Crystal record: Ti4Pt4PbSi3 (I-42m)

This crystal was built from Ti4Pt4GeSi3 (I-42m; itself made from TiPtSi by substitution) by replacing Ge by Pb.

We optimised the atoms and lattice with plane-wave r2SCAN in our DFT code, keeping the symmetry. We then ran the hybrid HSE06 (VASP) on the result.

Computing times, on virtual CPUs of a shared AMD EPYC server
Method | k-points | One run
r2SCAN (our DFT code) | 6×6×6 | 78 s on 1 CPU
SCAN (VASP) | 6×6×6 | not given
OFR2 (VASP) | 6×6×6 | not given
r2SCAN50 (VASP) | 3×3×3 | not given
HSE06 (VASP) | 3×3×3 | not given
One run is the wall time to compute the 12-atom cell from scratch, at fixed geometry with those k-points, plus any analysis of its bands, orbitals and charges, which differs between methods. Semilocal runs correct the energies, forces and stresses of r2SCAN50 (VASP) and HSE06 (VASP) for a coarse k-mesh, and a single run's time leaves them out.

Spin-orbit coupling is left out of the properties listed below, though the crystal holds Pb and Pt. For the thermal conductivity, force constants were fitted to randomly displaced supercells, with k-meshes of their own, for the phonons' Boltzmann equation with three-phonon, four-phonon and isotope scattering. The crystal is perfect, ordered and at its 0 K volume, and conduction and scattering by electrons are left out. With r2SCAN or PBEsol, half of about 90 measured crystals came within a fifth and nine in ten within a factor of 2, not counting the softest and most anharmonic, for which no value is given. A random alloy can conduct several times less than an ordered one, and tens of times less if its masses differ widely. A learned potential lacks long-range dipole forces, and is typically 10 to 25% from DFT. The HSE06 k-mesh is coarse, which can put its gap about 0.05 eV off.

{"space_group": "I-42m (No. 121)", "abc_angstrom": [5.971, 5.971, 11.953], "angles": [90, 90, 90], "sites": [["Si", "4d", 0, 0.5, 0.25], ["Si", "2a", 0, 0, 0], ["Ti", "4c", 0, 0.5, 0], ["Ti", "4e", 0, 0, 0.2504], ["Pb", "2b", 0, 0, 0.5], ["Pt", "8i", 0.2358, 0.2358, 0.1305]]}

At 0 K, r2SCAN finds no imaginary vibration at the zone centre.

Property | r2SCAN | HSE06
Band gap (eV) | 1.06 | 1.47
Formation energy (eV/atom) | −0.933 | n/a
Volume per atom (Å³) | 17.76 | n/a
Mean lattice thermal conductivity at 300 K (W/(m K)) | 14.1 | n/a

In r2SCAN the valence edge is mainly Ti d; the conduction edge is mainly Ti d. r2SCAN50 typically makes a semiconductor's gap 2.2 eV too wide. The hybrid r2SCAN50 in the program VASP disagrees on the band gap, giving 3.37 eV.